Relaxed structures: HfSnS2Se2

Sheets with different numbers of (100) layers were taken from layered HfSnS2Se2, stacked as in the bulk. Indices refer to the conventional cell of the ordered crystal (Pm). Each sheet stands free in vacuum, and its atoms and in-plane lattice relaxed.

HfSnS2Se2 (Pm), relaxed in PBE+D3(BJ) (VASP):
{"group": "Pm", "cell": {"a": 5.938, "b": 3.683, "c": 6.526, "beta": 91.28}, "sites": [["Hf", "1b", 0.0127, 0.5, 0.5105], ["S", "1a", 0.2478, 0, 0.6615], ["S", "1b", 0.7541, 0.5, 0.8184], ["Se", "1a", 0.7309, 0, 0.3393], ["Se", "1b", 0.2668, 0.5, 0.1678], ["Sn", "1a", 0.9879, 0, 0.0025]]}

A sheet of HfSnS2Se2 (Pm), 1 layer, relaxed in PBE+D3(BJ) (VASP):
6
Lattice="3.66 0 0 0 6.5385 0 0 0 16.1817" pbc="T T F"
Se 0 4.317 6.475
S 1.83 1.154 6.638
Sn 0 6.525 8.053
Hf 1.83 3.205 8.153
S 0 2.242 9.564
Se 1.83 5.442 9.709
